Relaxed structures: AuSn

In AuSn, a fraction x of the Au atoms was replaced by Ni. Every composition used one cell of 12 atoms with 6 of these sites, and the atoms and the lattice relaxed.

NiAu5Sn6 (R-3), relaxed in PBEsol:
{"group": "R-3", "cell": {"a": 7.371, "c": 16.447}, "sites": [["Au", "3b", 0, 0, 0.5], ["Au", "6c", 0, 0, 0.166], ["Au", "6c", 0, 0, 0.3329], ["Ni", "3a", 0, 0, 0], ["Sn", "18f", 0.0013, 0.6834, 0.0774]]}

NiAu5Sn6 (R-3), relaxed in r2SCAN+rVV10:
{"group": "R-3", "cell": {"a": 7.364, "c": 16.488}, "sites": [["Au", "3b", 0, 0, 0.5], ["Au", "6c", 0, 0, 0.1658], ["Au", "6c", 0, 0, 0.3328], ["Ni", "3a", 0, 0, 0], ["Sn", "18f", 0.0014, 0.6835, 0.077]]}

Ni5AuSn6 (R-3), relaxed in PBEsol:
{"group": "R-3", "cell": {"a": 6.933, "c": 15.24}, "sites": [["Au", "3a", 0, 0, 0], ["Ni", "3b", 0, 0, 0.5], ["Ni", "6c", 0, 0, 0.1678], ["Ni", "6c", 0, 0, 0.3333], ["Sn", "18f", 0.0007, 0.6499, 0.9132]]}

Ni5AuSn6 (R-3), relaxed in r2SCAN+rVV10:
{"group": "R-3", "cell": {"a": 6.934, "c": 15.273}, "sites": [["Au", "3a", 0, 0, 0], ["Ni", "3b", 0, 0, 0.5], ["Ni", "6c", 0, 0, 0.1678], ["Ni", "6c", 0, 0, 0.3333], ["Sn", "18f", 0.0006, 0.6495, 0.9131]]}
